Relaxed structures: BaLaNSe

In BaLaNSe, a fraction x of the Ba atoms was replaced by Sr. Every composition used one cell of 16 atoms with 4 of these sites, and the atoms and the lattice relaxed.

BaLaNSe (Pca21), relaxed in r2SCAN (VASP):
{"group": "Pca2_1", "cell": {"a": 6.859, "b": 10.805, "c": 6.566}, "sites": [["Ba", "4a", 0.0002, 0.8366, 0.5458], ["La", "4a", 0.0842, 0.5834, 0.9809], ["N", "4a", 0.1002, 0.5861, 0.6127], ["Se", "4a", 0.0134, 0.1457, 0.5499]]}

Ba3SrLa4N4Se4 (P1), relaxed in PBEsol (Quantum ESPRESSO):
16
Lattice="6.666 0.0271 0.0133 0.0427 10.7104 -0.0206 0.0128 -0.0125 6.4108" pbc="T T T"
Se 3.164 1.555 0.308
Sr 6.667 1.794 0.311
Ba 3.355 9.005 0.26
Se 6.628 9.282 0.297
N 6.065 4.334 0.698
N 2.695 6.314 0.707
La 6.199 4.424 3.106
La 2.858 6.29 3.103
Ba 3.343 1.746 3.483
Ba 0.052 8.985 3.468
Se 3.467 9.193 3.493
Se 0.073 1.517 3.554
N 4.041 4.407 3.916
N 0.706 6.296 3.94
La 3.898 4.405 6.303
La 0.546 6.267 6.313

BaSrLa2N2Se2 (Pc), relaxed in PBEsol (Quantum ESPRESSO):
{"group": "Pc", "cell": {"a": 6.321, "b": 10.731, "c": 6.547, "beta": 90.39}, "sites": [["Ba", "2a", 0.4572, 0.1599, 0.5], ["La", "2a", 0.0131, 0.4096, 0.5747], ["La", "2a", 0.5138, 0.4093, 0.9316], ["N", "2a", 0.3877, 0.4098, 0.601], ["N", "2a", 0.8953, 0.4017, 0.9091], ["Se", "2a", 0.4468, 0.1405, 0.0086], ["Se", "2a", 0.9536, 0.1353, 0.4798], ["Sr", "2a", 0.9539, 0.1615, 0.9952]]}

BaSr3La4N4Se4 (P1), relaxed in PBEsol (Quantum ESPRESSO):
16
Lattice="6.4003 -0.0232 -0.0097 -0.0354 10.7741 0.016 -0.0092 0.0098 6.2149" pbc="T T T"
Ba 6.39 1.679 0.249
Se 3.157 1.418 0.318
Sr 3.148 9.042 0.305
Se 6.269 9.25 0.328
N 5.762 4.379 0.672
N 2.603 6.456 0.654
La 5.945 4.37 3.045
La 2.752 6.398 3.042
Se 0.104 1.435 3.386
Sr 3.228 1.693 3.396
Sr -0.007 9.053 3.406
Se 3.249 9.323 3.441
N 0.546 6.465 3.737
N 3.743 4.306 3.762
La 0.394 6.418 6.148
La 3.574 4.387 6.159

SrLaNSe (Pca21), relaxed in PBEsol (Quantum ESPRESSO):
{"group": "Pca2_1", "cell": {"a": 6.221, "b": 10.845, "c": 6.086}, "sites": [["La", "4a", 0.0579, 0.597, 0.9932], ["N", "4a", 0.0843, 0.6013, 0.5988], ["Se", "4a", 0.0111, 0.1317, 0.5506], ["Sr", "4a", 0.0048, 0.8432, 0.5467]]}
